Computed properties of TiPdGe2 (Pmn21)

TiPdGe2 was modelled from TiNiGe2 (Pmn21; itself made from NiSi by substitution) by replacing Ni by Pd.

Method
We optimised the atoms and lattice with plane-wave PBEsol in GPAW, keeping the symmetry. For comparison we relaxed it with the machine-learned potential PET-OMat-S.

Computing times, on virtual CPUs of a shared server
Method | k-points | One run
PBEsol (GPAW) | 9×6×7 | 2.3 min on 6 CPUs
SCAN (VASP) | 9×6×7 | not given
PET-OMat-S | n/a | under 1 s on 1 CPU
One run is the wall time to compute the 8-atom cell from scratch, at fixed geometry with those k-points, plus any analysis of its bands, orbitals and charges, which differs between methods.

The density of states is a broadened average over interpolated bands, and can be 20% or more from the value at the Fermi level itself.

Structure
The crystal is orthorhombic (Pmn21). Its primitive cell in extended XYZ format, in Å:
8
Lattice="4.0394 0 0 0 5.9075 0 0 0 5.2419" pbc="T T T"
Ti 2.02 0.67 1.81
Ti 0 5.238 4.431
Pd 0 2.22 3.454
Pd 2.02 3.688 0.833
Ge 0 4.922 1.785
Ge 2.02 3.798 3.435
Ge 0 2.11 0.814
Ge 2.02 0.986 4.406

Properties
Formation energy (eV/atom): PBEsol gives −0.453, PET-OMat-S gives −0.378
Volume per atom (Å³): PBEsol gives 15.64, PET-OMat-S gives 16.40
Density of states at E_F (states/eV per atom): PBEsol gives 0.35

It has no band gap in PBEsol.

Stability
At 0 K, PET-OMat-S finds almost no stiffness against one strain.